InBAl6N8 (P3m1)

This crystal was modelled from InGaAl6N8 (P3m1; itself made from AlN by substitution) by replacing Ga by B.

Our DFT code relaxed the cell in r2SCAN, with our DFT code's soft PAW datasets, plane waves to 500 eV, Gaussian smearing of 0.02 eV. That geometry also served for G0W0@r2SCAN (VASP). A copy was also relaxed with PBEsol (our DFT code).

Computing times, on virtual CPUs of a shared AMD EPYC server
Method | k-points | One run
r2SCAN (our DFT code) | 10×10×1 | 30 s on 1 CPU
PBEsol (our DFT code) | 10×10×1 | 21 s on 1 CPU
r2SCAN+SOC (our DFT code) | 10×10×1 | 52 s on 1 CPU
HSE06 (VASP) | 5×5×1 | not given
HISS (our DFT code) | 5×5×1 | 39 s on 1 CPU
G0W0@r2SCAN (VASP) | 5×5×1 | not given
evGW0@r2SCAN (VASP) | 4×4×1 | not given
One run is the wall time to compute the 16-atom cell from scratch, at fixed geometry with those k-points, plus any analysis of its bands, orbitals and charges, which differs between methods.

A machine-learned potential finds that this structure, once disturbed, distorts and gains at least 7 meV per atom. The G0W0@r2SCAN gap is rough, as its basis and k-mesh aren't fully converged.

Property | Method and value
Band gap (eV) | r2SCAN gives 1.49, G0W0@r2SCAN gives 2.51, PBEsol gives 1.16
Formation energy (eV/atom) | r2SCAN gives −1.200, PBEsol gives −1.078
Volume per atom (Å³) | r2SCAN gives 10.47, PBEsol gives 10.49
Bulk modulus (GPa) | PBEsol gives 197

In r2SCAN the gap is direct; the valence edge is mainly N p. The self-consistent evGW0@r2SCAN in the program VASP gives a band gap of 2.54 eV.

At 0 K, PBEsol finds no imaginary vibration at the zone centre, though the machine-learned potential PET-MAD-S 1.6 finds it unstable, with imaginary vibration in a supercell of 64 atoms (down to 330i cm⁻¹).

The crystal is trigonal (P3m1). Its primitive cell in extended XYZ format, in Å:
16
Lattice="3.101 0 0 -1.5505 2.6856 0 0 0 20.1197" pbc="T T T"
N 0 0 4.303
N 1.551 0.895 1.8
N 0 0 9.957
N 1.551 0.895 6.777
N 0 0 14.41
N 1.551 0.895 11.957
N 0 0 19.418
N 1.551 0.895 16.916
Al 0 0 2.421
Al 1.551 0.895 4.919
Al 0 0 12.526
Al 1.551 0.895 15.035
Al 0 0 17.537
Al 1.551 0.895 20.039
B 1.551 0.895 10.457
In 0 0 7.777